Tetragonal TaW3V4Ge4 from first principles

This crystal was derived from TaVGe (P4/nmm) by replacing 75% of the Ta by W in an ordered pattern.

r2SCAN: meta-GGA DFT, gave the structure
PBEsol: plane-wave DFT, relaxed for itself
MACE-MPA-0: machine-learned potential, relaxed for itself

Computing times, on virtual CPUs of a shared AMD EPYC server
Method | k-points | One run
r2SCAN | 6×6×6 | 91 s on 1 CPU
PBEsol | 6×6×6 | 46 s on 1 CPU
MACE-MPA-0 | n/a | under 1 s on 1 CPU
One run is the wall time to compute the 12-atom cell from scratch, at fixed geometry with those k-points, plus any analysis of its bands, orbitals and charges, which differs between methods.

A machine-learned potential finds that this structure, once disturbed, distorts and gains at least 40 meV per atom. The density of states is a broadened average over interpolated bands, and can be 20% or more from the value at the Fermi level itself.

The crystal is tetragonal (I4mm). Its primitive cell in extended XYZ format, in Å:
12
Lattice="-3.5759 3.5759 0 -3.5759 -3.5759 0 3.5759 0 6.8721" pbc="T T T"
V -3.576 -3.558 0.001
V -3.576 -0.018 0.001
V -1.806 -1.788 0.001
V -5.346 -1.788 0.001
Ge 1.788 0 5.059
Ge -1.788 0 5.059
Ge -3.576 -1.788 1.842
Ge -3.576 1.788 1.776
W -5.364 0 2.438
W -1.788 0 2.438
W 0 1.788 4.484
Ta 0 -1.788 4.39

At 0 K, r2SCAN finds it unstable, with imaginary vibration at the zone centre (down to 84i cm⁻¹).

Property | Method and value
Formation energy (eV/atom) | r2SCAN gives −0.089, PBEsol gives −0.115, MACE-MPA-0 gives −0.100
Volume per atom (Å³) | r2SCAN gives 14.65, PBEsol gives 14.44, MACE-MPA-0 gives 14.48
Density of states within 0.4 eV of E_F (states/eV per atom) | r2SCAN gives 0.64, PBEsol gives 0.70

It has no band gap in r2SCAN, and the states at the Fermi level are mainly V d and W d.